Relaxed structures: ZrTi2Fe3

In ZrTi2Fe3, one Fe atom in 12 (next to 6 Fe, 4 Ti and 4 Zr) was replaced by Co or Cu. All runs used one cell of 24 atoms, in which the atoms and the lattice relaxed.

ZrTi2Fe3 (P4/mmm), relaxed in HISS:
{"group": "P4/mmm", "cell": {"a": 3.011, "c": 9.044}, "sites": [["Fe", "1d", 0.5, 0.5, 0.5], ["Fe", "2h", 0.5, 0.5, 0.1808], ["Ti", "2g", 0, 0, 0.3392], ["Zr", "1a", 0, 0, 0]]}

ZrTi2Fe3 (P4/mmm), relaxed in HSE06:
{"group": "P4/mmm", "cell": {"a": 3.008, "c": 9.05}, "sites": [["Fe", "1d", 0.5, 0.5, 0.5], ["Fe", "2h", 0.5, 0.5, 0.1809], ["Ti", "2g", 0, 0, 0.3391], ["Zr", "1a", 0, 0, 0]]}

Co substituting for Fe (next to 6 Fe, 4 Ti and 4 Zr) in ZrTi2Fe3 (P4/mmm), 1 in 12, spin-polarized, relaxed in PBEsol:
{"group": "I4mm", "cell": {"a": 5.948, "c": 18.132}, "sites": [["Co", "2a", 0, 0, 0.3455], ["Fe", "2a", 0, 0, 0.1564], ["Fe", "2a", 0, 0, 0.5004], ["Fe", "2a", 0, 0, 0.6587], ["Fe", "2a", 0, 0, 0.8412], ["Fe", "2a", 0, 0, 0.9993], ["Fe", "4b", 0, 0.5, 0.1578], ["Fe", "4b", 0, 0.5, 0.3418], ["Fe", "4b", 0, 0.5, 0.4998], ["Ti", "8c", 0.2487, 0.2487, 0.9201], ["Ti", "8c", 0.2498, 0.2498, 0.5801], ["Zr", "8c", 0.2492, 0.2492, 0.2497]]}

Co substituting for Fe (next to 6 Fe, 4 Ti and 4 Zr) in ZrTi2Fe3 (P4/mmm), 1 in 12, spin-polarized, relaxed in HSE06 (doubtful):
{"group": "I4mm", "cell": {"a": 6.32, "c": 18.924}, "sites": [["Co", "2a", 0, 0, 0.3402], ["Fe", "2a", 0, 0, 0.0005], ["Fe", "2a", 0, 0, 0.1525], ["Fe", "2a", 0, 0, 0.5002], ["Fe", "2a", 0, 0, 0.6566], ["Fe", "2a", 0, 0, 0.8492], ["Fe", "4b", 0, 0.5, 0.1549], ["Fe", "4b", 0, 0.5, 0.3455], ["Fe", "4b", 0, 0.5, 0.4999], ["Ti", "8c", 0.2478, 0.2478, 0.419], ["Ti", "8c", 0.2479, 0.2479, 0.5802], ["Zr", "8c", 0.249, 0.249, 0.2507]]}

Cu substituting for Fe (next to 6 Fe, 4 Ti and 4 Zr) in ZrTi2Fe3 (P4/mmm), 1 in 12, relaxed in r2SCAN:
{"group": "I4mm", "cell": {"a": 6.013, "c": 18.307}, "sites": [["Cu", "2a", 0, 0, 0.3514], ["Fe", "2a", 0, 0, 0.1551], ["Fe", "2a", 0, 0, 0.5005], ["Fe", "2a", 0, 0, 0.6594], ["Fe", "2a", 0, 0, 0.8398], ["Fe", "2a", 0, 0, 0.9991], ["Fe", "4b", 0, 0.5, 0.1572], ["Fe", "4b", 0, 0.5, 0.3408], ["Fe", "4b", 0, 0.5, 0.4998], ["Ti", "8c", 0.2456, 0.2456, 0.9205], ["Ti", "8c", 0.2493, 0.2493, 0.5802], ["Zr", "8c", 0.2475, 0.2475, 0.2491]]}

Cu substituting for Fe (next to 6 Fe, 4 Ti and 4 Zr) in ZrTi2Fe3 (P4/mmm), 1 in 12, relaxed in PBEsol:
{"group": "I4mm", "cell": {"a": 5.957, "c": 18.209}, "sites": [["Cu", "2a", 0, 0, 0.3501], ["Fe", "2a", 0, 0, 0.1549], ["Fe", "2a", 0, 0, 0.5003], ["Fe", "2a", 0, 0, 0.6589], ["Fe", "2a", 0, 0, 0.8406], ["Fe", "2a", 0, 0, 0.9992], ["Fe", "4b", 0, 0.5, 0.1568], ["Fe", "4b", 0, 0.5, 0.3414], ["Fe", "4b", 0, 0.5, 0.4999], ["Ti", "8c", 0.2453, 0.2453, 0.9208], ["Ti", "8c", 0.2493, 0.2493, 0.5802], ["Zr", "8c", 0.2482, 0.2482, 0.249]]}

Cu substituting for Fe (next to 6 Fe, 4 Ti and 4 Zr) in ZrTi2Fe3 (P4/mmm), 1 in 12, relaxed in HISS:
{"group": "I4mm", "cell": {"a": 6.019, "c": 18.237}, "sites": [["Cu", "2a", 0, 0, 0.3514], ["Fe", "2a", 0, 0, 0.1561], ["Fe", "2a", 0, 0, 0.5005], ["Fe", "2a", 0, 0, 0.6593], ["Fe", "2a", 0, 0, 0.8394], ["Fe", "2a", 0, 0, 0.9994], ["Fe", "4b", 0, 0.5, 0.1581], ["Fe", "4b", 0, 0.5, 0.3399], ["Fe", "4b", 0, 0.5, 0.4996], ["Ti", "8c", 0.2457, 0.2457, 0.9204], ["Ti", "8c", 0.2494, 0.2494, 0.5802], ["Zr", "8c", 0.2477, 0.2477, 0.249]]}

Cu substituting for Fe (next to 6 Fe, 4 Ti and 4 Zr) in ZrTi2Fe3 (P4/mmm), 1 in 12, relaxed in HSE06:
{"group": "I4mm", "cell": {"a": 6.017, "c": 18.251}, "sites": [["Cu", "2a", 0, 0, 0.3515], ["Fe", "2a", 0, 0, 0.1562], ["Fe", "2a", 0, 0, 0.5006], ["Fe", "2a", 0, 0, 0.6594], ["Fe", "2a", 0, 0, 0.8394], ["Fe", "2a", 0, 0, 0.9993], ["Fe", "4b", 0, 0.5, 0.1579], ["Fe", "4b", 0, 0.5, 0.3399], ["Fe", "4b", 0, 0.5, 0.4997], ["Ti", "8c", 0.2458, 0.2458, 0.9202], ["Ti", "8c", 0.2494, 0.2494, 0.5803], ["Zr", "8c", 0.2475, 0.2475, 0.2491]]}
